Triclinic YScAl2N4 from first principles

YScAl2N4 was built from YSc3N4 (C2/m; itself made from ScN by substitution) by replacing 66.7% of the Sc by Al in an ordered pattern.

How was it computed?
The geometry is from PBEsol (VASP, 520 eV cutoff). Single-point runs followed with the hybrid PBE0 (VASP).

Computing times, on virtual CPUs of a shared server
Method | k-points | One run
PBEsol (VASP) | 5×5×5 | 2.5 min on 4 CPUs
r2SCAN (VASP) | 5×5×5 | 5.3 min on 6 CPUs
PBE0 (VASP) | 3×3×3 | 11 min on 16 CPUs
One run is the wall time to compute the 16-atom cell from scratch, at fixed geometry with those k-points, plus any analysis of its bands, orbitals and charges, which differs between methods.

The PBE0 k-mesh misses a band edge, which was reached by a step of 0.36 eV along the PBEsol bands.

What does the calculation predict?
Method | Band gap (eV) | Formation energy (eV/atom) | Volume per atom (Å³)
PBEsol | 0.93 | −1.488 | 10.84
PBE0 | 2.87 | n/a | n/a

In PBEsol the gap is nearly direct in this ordered cell; the valence edge is mainly N p; the conduction edge is mainly Y d and Sc d. Local-orbital LDA in the program SIESTA disagrees on the formation energy, giving −1.934 eV/atom.

What is known of its stability?
At 0 K, the machine-learned potential MACE-MPA-0 finds no imaginary vibration in a supercell of 32 atoms. Its PBEsol energy of mixing from YSc3N4 and YAl3N4 in the C2/m structure is +62 meV/atom.

Where are the atoms?
The crystal is triclinic (P1). Its primitive cell in extended XYZ format, in Å:
16
Lattice="-5.1068 1.5206 -0.0521 0.0257 6.1676 -0.016 0.8931 3.1014 -5.4978" pbc="T T T"
N -0.555 6.25 -4.895
N -0.464 9.271 -4.921
N -3.261 6.211 -3.768
N -3.133 9.176 -3.636
N -1.098 4.638 -1.994
N -1.047 1.557 -1.787
N -3.602 4.568 -0.708
N -3.637 1.552 -0.727
Al -2.198 6.205 -1.207
Al -2.262 3.066 -1.252
Al -4.207 6.119 -5.543
Al -1.994 7.658 -4.369
Sc -4.175 9.237 -5.56
Sc -1.883 4.647 -4.188
Y -4.655 4.591 -2.778
Y 0.452 6.193 -2.745